Computed properties of Zn2PbAs (Pm)

Zn2PbAs was derived from Zn2PbBi (Cm; itself made from Pd2PbBi by substitution) by replacing Bi by As.

How was it computed?
We optimised the atoms and lattice with plane-wave PBE in VASP, keeping the symmetry.

Computing times, on virtual CPUs of a shared server
Method | k-points | One run
PBE (VASP) | 10×9×7 | 2.6 min on 1 CPU
One run is the wall time to compute the 4-atom cell from scratch, at fixed geometry with those k-points, plus any analysis of its bands, orbitals and charges, which differs between methods.

The cell's proportions changed by 56% as it relaxed. A machine-learned potential finds that this structure, once disturbed, distorts and gains at least 60 meV per atom. The density of states is a broadened average over interpolated bands, and can be 20% or more from the value at the Fermi level itself. The Fermi velocity is from interpolated bands, which at times puts it 10 to 20% too low.

Where are the atoms?
{"space_group": "Pm (No. 6)", "abc_angstrom": [3.765, 3.85, 6.08], "angles": [90, 91.02, 90], "sites": [["Zn", "1a", 0.919, 0, 0.4814], ["Zn", "1b", 0.9172, 0.5, 0.8012], ["Pb", "1a", 0.4179, 0, 0.0545], ["As", "1b", 0.4149, 0.5, 0.481]]}

What does the calculation predict?
Method | Formation energy (eV/atom) | Volume per atom (Å³) | Density of states at E_F (states/eV per atom) | Mean Fermi velocity (10⁵ m/s)
PBE | 0.113 | 22.03 | 0.44 | 7.9

It has no band gap in PBE.

What is known of its stability?
The machine-learned potential MACE-MPA-0 relaxes the crystal into a higher symmetry, or very nearly so. In PBE it is unstable against its elements.